Relaxed structures: Ta2O5

Shear strain was applied to Ta2O5 between [010] and [100]. The strain is the decrease of the right angle between them, in hundredths of a radian. Only the atoms relaxed in the strained cells.

Ta2O5 (Cmmm), +1.5% shear strain between [010] and [100], relaxed in LDA (VASP):
{"group": "P2/m", "cell": {"a": 3.822, "b": 3.848, "c": 6.723, "beta": 105.65}, "sites": [["O", "1g", 0.5, 0, 0.5], ["O", "2m", 0.1892, 0, 0.871], ["O", "2n", 0.3384, 0.5, 0.1997], ["Ta", "2m", 0.3505, 0, 0.2074]]}

Ta2O5 (Cmmm), +3% shear strain between [010] and [100], relaxed in LDA (VASP):
{"group": "P2/m", "cell": {"a": 3.822, "b": 3.848, "c": 6.696, "beta": 104.86}, "sites": [["O", "1g", 0.5, 0, 0.5], ["O", "2m", 0.1928, 0, 0.8712], ["O", "2n", 0.3283, 0.5, 0.2006], ["Ta", "2m", 0.3472, 0, 0.2075]]}

Ta2O5 (Cmmm), +4.5% shear strain between [010] and [100], relaxed in LDA (VASP):
{"group": "P2/m", "cell": {"a": 3.823, "b": 3.848, "c": 6.67, "beta": 104.06}, "sites": [["O", "1g", 0.5, 0, 0.5], ["O", "2m", 0.1966, 0, 0.8717], ["O", "2n", 0.3186, 0.5, 0.202], ["Ta", "2m", 0.3436, 0, 0.2077]]}
